Relaxed structures: Mg3ICl5

Sheets with different numbers of (0001) layers were taken from layered Mg3ICl5, stacked as in the bulk. Indices refer to the conventional cell of the ordered crystal (P31m). Each sheet stands free in vacuum, and its atoms and in-plane lattice relaxed.

Mg3ICl5 (P31m), relaxed in LDA (GPAW):
{"group": "P31m", "cell": {"a": 6.312, "c": 6.125}, "sites": [["Cl", "2b", "1/3", "2/3", 0.2092], ["Cl", "3c", 0, 0.6698, 0.774], ["I", "1a", 0, 0, 0.2862], ["Mg", "3c", 0, 0.3414, 0.9912]]}

Mg3ICl5 (P31m), relaxed in r2SCAN+rVV10 (VASP):
{"group": "P31m", "cell": {"a": 6.409, "c": 6.283}, "sites": [["Cl", "2b", "1/3", "2/3", 0.2044], ["Cl", "3c", 0, 0.6695, 0.7788], ["I", "1a", 0, 0, 0.281], ["Mg", "3c", 0, 0.342, 0.9912]]}

A sheet of Mg3ICl5 (P31m), 1 layer, relaxed in r2SCAN+D3(BJ) (VASP):
9
Lattice="6.4001 0 0 -3.2001 5.5427 0 0 0 16.1578" pbc="T T F"
Cl 1.086 1.881 6.505
Cl 4.228 3.695 6.505
Cl 1.086 5.509 6.505
Mg 0.024 0.041 7.842
Mg 3.224 1.807 7.842
Mg -0.047 3.695 7.842
Cl 2.133 0 9.162
Cl -1.067 1.848 9.162
I 2.133 3.695 9.715

A sheet of Mg3ICl5 (P31m), 1 layer, relaxed in rev-vdW-DF2 (VASP):
9
Lattice="6.4321 0 0 -3.216 5.5704 0 0 0 16.1578" pbc="T T F"
Cl 1.091 1.89 6.499
Cl 4.25 3.714 6.499
Cl 1.091 5.538 6.499
Mg 0.023 0.041 7.842
Mg 3.24 1.816 7.842
Mg -0.047 3.714 7.842
Cl 2.144 0 9.171
Cl -1.072 1.857 9.171
I 2.144 3.714 9.715

A sheet of Mg3ICl5 (P31m), 1 layer, relaxed in LDA (GPAW):
9
Lattice="6.2957 0 0 -3.1478 5.4522 0 0 0 16.1578" pbc="T T F"
Cl 1.068 1.85 6.51
Cl 4.16 3.635 6.51
Cl 1.068 5.42 6.51
Mg 0.022 0.039 7.842
Mg 3.17 1.779 7.842
Mg -0.045 3.635 7.842
Cl 2.099 0 9.164
Cl -1.049 1.817 9.164
I 2.099 3.635 9.694

A sheet of Mg3ICl5 (P31m), 1 layer, relaxed in r2SCAN+rVV10 (VASP):
9
Lattice="6.402 0 0 -3.201 5.5443 0 0 0 16.1578" pbc="T T F"
Cl 1.086 1.881 6.505
Cl 4.23 3.696 6.505
Cl 1.086 5.511 6.505
Mg 0.024 0.041 7.842
Mg 3.225 1.807 7.842
Mg -0.048 3.696 7.842
Cl 2.134 0 9.162
Cl -1.067 1.848 9.162
I 2.134 3.696 9.714

A sheet of Mg3ICl5 (P31m), 2 layers, relaxed in r2SCAN+D3(BJ) (VASP):
18
Lattice="6.3992 0 0 -3.1996 5.5419 0 0 0 22.394" pbc="T T F"
Cl 1.082 1.875 6.45
Cl 4.235 3.695 6.45
Cl 1.082 5.515 6.45
Mg 0.027 0.047 7.788
Mg 3.227 1.801 7.788
Mg -0.054 3.695 7.788
Cl 2.133 0 9.123
Cl -1.067 1.847 9.123
I 2.133 3.695 9.621
Cl 1.08 1.87 12.798
Cl 4.239 3.695 12.798
Cl 1.08 5.519 12.798
Mg 0.024 0.041 14.133
Mg 3.223 1.806 14.133
Mg -0.047 3.695 14.133
Cl 2.133 0 15.455
Cl -1.067 1.847 15.455
I 2.133 3.695 16

A sheet of Mg3ICl5 (P31m), 2 layers, relaxed in rev-vdW-DF2 (VASP):
18
Lattice="6.4349 0 0 -3.2175 5.5728 0 0 0 22.394" pbc="T T F"
Cl 1.088 1.884 6.469
Cl 4.259 3.715 6.469
Cl 1.088 5.546 6.469
Mg 0.028 0.048 7.812
Mg 3.245 1.81 7.812
Mg -0.055 3.715 7.812
Cl 2.145 0 9.163
Cl -1.072 1.858 9.163
I 2.145 3.715 9.643
Cl 1.084 1.878 12.765
Cl 4.266 3.715 12.765
Cl 1.084 5.552 12.765
Mg 0.024 0.041 14.107
Mg 3.241 1.817 14.107
Mg -0.047 3.715 14.107
Cl 2.145 0 15.44
Cl -1.072 1.858 15.44
I 2.145 3.715 15.974

A sheet of Mg3ICl5 (P31m), 2 layers, relaxed in LDA (GPAW):
18
Lattice="6.2983 0 0 -3.1492 5.4545 0 0 0 22.394" pbc="T T F"
Cl 1.066 1.847 6.515
Cl 4.166 3.636 6.515
Cl 1.066 5.426 6.515
Mg 0.024 0.042 7.846
Mg 3.173 1.776 7.846
Mg -0.049 3.636 7.846
Cl 2.099 0 9.179
Cl -1.05 1.818 9.179
I 2.099 3.636 9.675
Cl 1.064 1.842 12.742
Cl 4.171 3.636 12.742
Cl 1.064 5.43 12.742
Mg 0.022 0.039 14.074
Mg 3.171 1.78 14.074
Mg -0.044 3.636 14.074
Cl 2.099 0 15.398
Cl -1.05 1.818 15.398
I 2.099 3.636 15.921

A sheet of Mg3ICl5 (P31m), 2 layers, relaxed in r2SCAN+rVV10 (VASP):
18
Lattice="6.4036 0 0 -3.2018 5.5457 0 0 0 22.394" pbc="T T F"
Cl 1.083 1.876 6.442
Cl 4.237 3.697 6.442
Cl 1.083 5.518 6.442
Mg 0.027 0.047 7.779
Mg 3.229 1.802 7.779
Mg -0.054 3.697 7.779
Cl 2.135 0 9.115
Cl -1.067 1.849 9.115
I 2.135 3.697 9.615
Cl 1.081 1.872 12.805
Cl 4.242 3.697 12.805
Cl 1.081 5.522 12.805
Mg 0.024 0.041 14.141
Mg 3.226 1.807 14.141
Mg -0.048 3.697 14.141
Cl 2.135 0 15.463
Cl -1.067 1.849 15.463
I 2.135 3.697 16.008
